Relaxed structures: GaP

In GaP, one P atom in 16 was replaced by Si, S or Se. All runs used one cell of 32 atoms, in which the atoms and the lattice relaxed.

S substituting for P in GaP (F-43m), 1 in 16, relaxed in PBEsol (VASP):
{"group": "I-43m", "cell": {"a": 10.881}, "sites": [["Ga", "8c", 0.1292, 0.1292, 0.1292], ["Ga", "24g", 0.1243, 0.3751, 0.3751], ["P", "6b", 0, 0, 0.5], ["P", "24g", 0.0013, 0.25, 0.75], ["S", "2a", 0, 0, 0]]}

Se substituting for P in GaP (F-43m), 1 in 16, relaxed in PBEsol (VASP):
{"group": "I-43m", "cell": {"a": 10.911}, "sites": [["Ga", "8c", 0.1334, 0.1334, 0.1334], ["Ga", "24g", 0.1243, 0.1243, 0.6243], ["P", "6b", 0, 0, 0.5], ["P", "24g", 0.0012, 0.2512, 0.7488], ["Se", "2a", 0, 0, 0]]}
